Relaxed structures: MgPtPdGe

In MgPtPdGe, one Ge atom in 8 was replaced by Al or Si. All runs used one cell of 32 atoms, in which the atoms and the lattice relaxed.

MgPtPdGe (F-43m), relaxed in GAM (VASP):
{"group": "F-43m", "cell": {"a": 6.317}, "sites": [["Ge", "4b", 0, 0, 0.5], ["Mg", "4a", 0, 0, 0], ["Pd", "4d", 0.25, 0.25, 0.75], ["Pt", "4c", 0.25, 0.25, 0.25]]}

Al substituting for Ge in MgPtPdGe (F-43m), 1 in 8, relaxed in r2SCAN (VASP):
{"group": "F-43m", "cell": {"a": 12.481}, "sites": [["Al", "4d", 0.25, 0.25, 0.75], ["Ge", "4c", 0.25, 0.25, 0.25], ["Ge", "24f", 0, 0, 0.2511], ["Mg", "4a", 0, 0, 0], ["Mg", "4b", 0, 0, 0.5], ["Mg", "24g", 0.0019, 0.25, 0.25], ["Pd", "16e", 0.1217, 0.1217, 0.1217], ["Pd", "16e", 0.128, 0.128, 0.628], ["Pt", "16e", 0.1237, 0.1237, 0.3763], ["Pt", "16e", 0.1267, 0.1267, 0.8733]]}

Al substituting for Ge in MgPtPdGe (F-43m), 1 in 8, relaxed in PBEsol (VASP):
{"group": "F-43m", "cell": {"a": 12.442}, "sites": [["Al", "4d", 0.25, 0.25, 0.75], ["Ge", "4c", 0.25, 0.25, 0.25], ["Ge", "24f", 0, 0, 0.2508], ["Mg", "4a", 0, 0, 0], ["Mg", "4b", 0, 0, 0.5], ["Mg", "24g", 0.0017, 0.25, 0.25], ["Pd", "16e", 0.1225, 0.1225, 0.1225], ["Pd", "16e", 0.1273, 0.1273, 0.6273], ["Pt", "16e", 0.1237, 0.1237, 0.3763], ["Pt", "16e", 0.1266, 0.1266, 0.8734]]}

Al substituting for Ge in MgPtPdGe (F-43m), 1 in 8, relaxed in GAM (VASP):
{"group": "F-43m", "cell": {"a": 12.609}, "sites": [["Al", "4d", 0.25, 0.25, 0.75], ["Ge", "4c", 0.25, 0.25, 0.25], ["Ge", "24f", 0, 0, 0.2503], ["Mg", "4a", 0, 0, 0], ["Mg", "4b", 0, 0, 0.5], ["Mg", "24g", 0.001, 0.25, 0.25], ["Pd", "16e", 0.124, 0.124, 0.124], ["Pd", "16e", 0.126, 0.126, 0.626], ["Pt", "16e", 0.1243, 0.1243, 0.3757], ["Pt", "16e", 0.1259, 0.1259, 0.8741]]}

Si substituting for Ge in MgPtPdGe (F-43m), 1 in 8, relaxed in r2SCAN (VASP):
{"group": "F-43m", "cell": {"a": 12.479}, "sites": [["Ge", "4c", 0.25, 0.25, 0.25], ["Ge", "24f", 0, 0, 0.2507], ["Mg", "4a", 0, 0, 0], ["Mg", "4b", 0, 0, 0.5], ["Mg", "24g", 0.004, 0.25, 0.25], ["Pd", "16e", 0.1211, 0.1211, 0.1211], ["Pd", "16e", 0.1305, 0.1305, 0.6305], ["Pt", "16e", 0.1228, 0.1228, 0.3772], ["Pt", "16e", 0.1296, 0.1296, 0.8704], ["Si", "4d", 0.25, 0.25, 0.75]]}

Si substituting for Ge in MgPtPdGe (F-43m), 1 in 8, relaxed in PBEsol (VASP):
{"group": "F-43m", "cell": {"a": 12.436}, "sites": [["Ge", "4c", 0.25, 0.25, 0.25], ["Ge", "24f", 0, 0, 0.2502], ["Mg", "4a", 0, 0, 0], ["Mg", "4b", 0, 0, 0.5], ["Mg", "24g", 0.0034, 0.25, 0.25], ["Pd", "16e", 0.1221, 0.1221, 0.1221], ["Pd", "16e", 0.1294, 0.1294, 0.6294], ["Pt", "16e", 0.1232, 0.1232, 0.3768], ["Pt", "16e", 0.1298, 0.1298, 0.8702], ["Si", "4d", 0.25, 0.25, 0.75]]}

Si substituting for Ge in MgPtPdGe (F-43m), 1 in 8, relaxed in GAM (VASP):
{"group": "F-43m", "cell": {"a": 12.585}, "sites": [["Ge", "4c", 0.25, 0.25, 0.25], ["Ge", "24f", 0, 0, 0.25], ["Mg", "4a", 0, 0, 0], ["Mg", "4b", 0, 0, 0.5], ["Mg", "24g", 0.0015, 0.25, 0.25], ["Pd", "16e", 0.1237, 0.1237, 0.1237], ["Pd", "16e", 0.1287, 0.1287, 0.6287], ["Pt", "16e", 0.1241, 0.1241, 0.3759], ["Pt", "16e", 0.1294, 0.1294, 0.8706], ["Si", "4d", 0.25, 0.25, 0.75]]}
